Relaxed structures: Pt2NiCu3

Films of Pt2NiCu3 with (001) faces were cut to different thicknesses. Each has the bulk's composition, and bare surfaces. Indices refer to the conventional cell of the ordered crystal (I41/amd). The in-plane lattice was held at the bulk's, and all atoms relaxed.

Pt2NiCu3 (I41/amd), relaxed in PBEsol:
{"group": "I4_1/amd", "origin": 2, "cell": {"a": 3.694, "c": 21.993}, "sites": [["Cu", "4a", 0, 0.25, 0.875], ["Cu", "8e", 0, 0.25, 0.0431], ["Ni", "4b", 0, 0.25, 0.375], ["Pt", "8e", 0, 0.25, 0.205]]}

Pt2NiCu3 (I41/amd), relaxed in r2SCAN+rVV10:
{"group": "I4_1/amd", "origin": 2, "cell": {"a": 3.698, "c": 21.987}, "sites": [["Cu", "4b", 0, 0.25, 0.375], ["Cu", "8e", 0, 0.25, 0.2068], ["Ni", "4a", 0, 0.25, 0.875], ["Pt", "8e", 0, 0.25, 0.0452]]}

The (001) surface of Pt2NiCu3 (I41/amd), 5.5 Å film, spin-polarized, relaxed in r2SCAN:
6
Lattice="3.7138 0 0 0 3.7138 0 0 0 16.6007" pbc="T T F"
Cu 0 0 6.549
Pt 1.857 1.857 6.556
Ni 1.857 0 8.3
Cu 0 1.857 8.3
Pt 0 0 10.045
Cu 1.857 1.857 10.052

The (001) surface of Pt2NiCu3 (I41/amd), 5.5 Å film, spin-polarized, relaxed in PBEsol:
6
Lattice="3.6936 0 0 0 3.6936 0 0 0 16.6007" pbc="T T F"
Cu 0 0 6.552
Pt 1.847 1.847 6.56
Ni 1.847 0 8.3
Cu 0 1.847 8.3
Pt 0 0 10.04
Cu 1.847 1.847 10.049

The (001) surface of Pt2NiCu3 (I41/amd), 5.5 Å film, spin-polarized, relaxed in r2SCAN+rVV10:
6
Lattice="3.6981 0 0 0 3.6981 0 0 0 16.6007" pbc="T T F"
Cu 0 0 6.55
Pt 1.849 1.849 6.555
Ni 1.849 0 8.3
Cu 0 1.849 8.3
Pt 0 0 10.046
Cu 1.849 1.849 10.051

The (001) surface of Pt2NiCu3 (I41/amd), 11.0 Å film, relaxed in r2SCAN:
12
Lattice="3.7138 0 0 0 3.7138 0 0 0 22.0987" pbc="T T F"
Cu 0 0 6.513
Pt 1.857 1.857 6.556
Ni 1.857 0 8.28
Cu 0 1.857 8.279
Pt 0 0 10.062
Cu 1.857 1.857 10.086
Pt 1.857 0 12.037
Cu 0 1.857 12.012
Ni 0 0 13.819
Cu 1.857 1.857 13.82
Pt 0 1.857 15.543
Cu 1.857 0 15.586

The (001) surface of Pt2NiCu3 (I41/amd), 11.0 Å film, relaxed in PBEsol:
12
Lattice="3.6936 0 0 0 3.6936 0 0 0 22.0987" pbc="T T F"
Cu 0 0 6.529
Pt 1.847 1.847 6.566
Ni 1.847 0 8.289
Cu 0 1.847 8.29
Pt 0 0 10.07
Cu 1.847 1.847 10.091
Pt 1.847 0 12.029
Cu 0 1.847 12.008
Ni 0 0 13.81
Cu 1.847 1.847 13.808
Pt 0 1.847 15.532
Cu 1.847 0 15.57

The (001) surface of Pt2NiCu3 (I41/amd), 11.0 Å film, relaxed in r2SCAN+rVV10:
12
Lattice="3.6981 0 0 0 3.6981 0 0 0 22.0987" pbc="T T F"
Cu 0 0 6.522
Pt 1.849 1.849 6.563
Ni 1.849 0 8.288
Cu 0 1.849 8.287
Pt 0 0 10.066
Cu 1.849 1.849 10.088
Pt 1.849 0 12.033
Cu 0 1.849 12.01
Ni 0 0 13.811
Cu 1.849 1.849 13.812
Pt 0 1.849 15.536
Cu 1.849 0 15.576

The (001) surface of Pt2NiCu3 (I41/amd), 16.5 Å film, relaxed in r2SCAN:
18
Lattice="3.7138 0 0 0 3.7138 0 0 0 27.5967" pbc="T T F"
Cu 0 0 6.508
Pt 1.857 1.857 6.547
Ni 1.857 0 8.277
Cu 0 1.857 8.27
Pt 0 0 10.05
Cu 1.857 1.857 10.082
Pt 1.857 0 12.036
Cu 0 1.857 11.996
Ni 0 0 13.798
Cu 1.857 1.857 13.798
Cu 1.857 0 15.601
Pt 0 1.857 15.561
Pt 0 0 17.547
Cu 1.857 1.857 17.514
Cu 1.857 0 19.327
Ni 0 1.857 19.32
Pt 1.857 1.857 21.049
Cu 0 0 21.089

The (001) surface of Pt2NiCu3 (I41/amd), 16.5 Å film, relaxed in PBEsol:
18
Lattice="3.6936 0 0 0 3.6936 0 0 0 27.5967" pbc="T T F"
Cu 0 0 6.534
Pt 1.847 1.847 6.571
Ni 1.847 0 8.296
Cu 0 1.847 8.293
Pt 0 0 10.069
Cu 1.847 1.847 10.097
Pt 1.847 0 12.038
Cu 0 1.847 12.002
Ni 0 0 13.798
Cu 1.847 1.847 13.798
Cu 1.847 0 15.594
Pt 0 1.847 15.559
Pt 0 0 17.528
Cu 1.847 1.847 17.499
Cu 1.847 0 19.304
Ni 0 1.847 19.301
Pt 1.847 1.847 21.026
Cu 0 0 21.063

The (001) surface of Pt2NiCu3 (I41/amd), 16.5 Å film, relaxed in r2SCAN+rVV10:
18
Lattice="3.6981 0 0 0 3.6981 0 0 0 27.5967" pbc="T T F"
Cu 0 0 6.527
Pt 1.849 1.849 6.565
Ni 1.849 0 8.294
Cu 0 1.849 8.288
Pt 0 0 10.063
Cu 1.849 1.849 10.094
Pt 1.849 0 12.041
Cu 0 1.849 12.003
Ni 0 0 13.798
Cu 1.849 1.849 13.798
Cu 1.849 0 15.593
Pt 0 1.849 15.555
Pt 0 0 17.533
Cu 1.849 1.849 17.503
Cu 1.849 0 19.309
Ni 0 1.849 19.303
Pt 1.849 1.849 21.032
Cu 0 0 21.07

The (001) surface of Pt2NiCu3 (I41/amd), 22.0 Å film, relaxed in r2SCAN:
24
Lattice="3.7138 0 0 0 3.7138 0 0 0 33.0948" pbc="T T F"
Cu 0 0 6.501
Pt 1.857 1.857 6.542
Ni 1.857 0 8.269
Cu 0 1.857 8.264
Pt 0 0 10.044
Cu 1.857 1.857 10.074
Pt 1.857 0 12.028
Cu 0 1.857 11.988
Ni 0 0 13.794
Cu 1.857 1.857 13.789
Pt 0 1.857 15.548
Cu 1.857 0 15.597
Pt 0 0 17.546
Cu 1.857 1.857 17.498
Cu 1.857 0 19.306
Ni 0 1.857 19.301
Cu 0 0 21.107
Pt 1.857 1.857 21.067
Cu 1.857 0 23.02
Pt 0 1.857 23.051
Cu 0 0 24.831
Ni 1.857 1.857 24.826
Pt 1.857 0 26.553
Cu 0 1.857 26.594

The (001) surface of Pt2NiCu3 (I41/amd), 22.0 Å film, relaxed in PBEsol:
24
Lattice="3.6936 0 0 0 3.6936 0 0 0 33.0948" pbc="T T F"
Cu 0 0 6.535
Pt 1.847 1.847 6.573
Ni 1.847 0 8.297
Cu 0 1.847 8.295
Pt 0 0 10.07
Cu 1.847 1.847 10.098
Pt 1.847 0 12.04
Cu 0 1.847 12.003
Ni 0 0 13.803
Cu 1.847 1.847 13.799
Cu 1.847 0 15.6
Pt 0 1.847 15.557
Pt 0 0 17.537
Cu 1.847 1.847 17.495
Cu 1.847 0 19.296
Ni 0 1.847 19.292
Cu 0 0 21.091
Pt 1.847 1.847 21.055
Cu 1.847 0 22.996
Pt 0 1.847 23.025
Cu 0 0 24.8
Ni 1.847 1.847 24.798
Pt 1.847 0 26.522
Cu 0 1.847 26.559

The (001) surface of Pt2NiCu3 (I41/amd), 22.0 Å film, relaxed in r2SCAN+rVV10:
24
Lattice="3.6981 0 0 0 3.6981 0 0 0 33.0948" pbc="T T F"
Cu 0 0 6.53
Pt 1.849 1.849 6.569
Ni 1.849 0 8.296
Cu 0 1.849 8.291
Pt 0 0 10.066
Cu 1.849 1.849 10.096
Pt 1.849 0 12.043
Cu 0 1.849 12.005
Ni 0 0 13.803
Cu 1.849 1.849 13.799
Cu 1.849 0 15.599
Pt 0 1.849 15.553
Pt 0 0 17.542
Cu 1.849 1.849 17.496
Cu 1.849 0 19.296
Ni 0 1.849 19.292
Cu 0 0 21.09
Pt 1.849 1.849 21.051
Cu 1.849 0 22.999
Pt 0 1.849 23.029
Cu 0 0 24.803
Ni 1.849 1.849 24.799
Pt 1.849 0 26.526
Cu 0 1.849 26.565
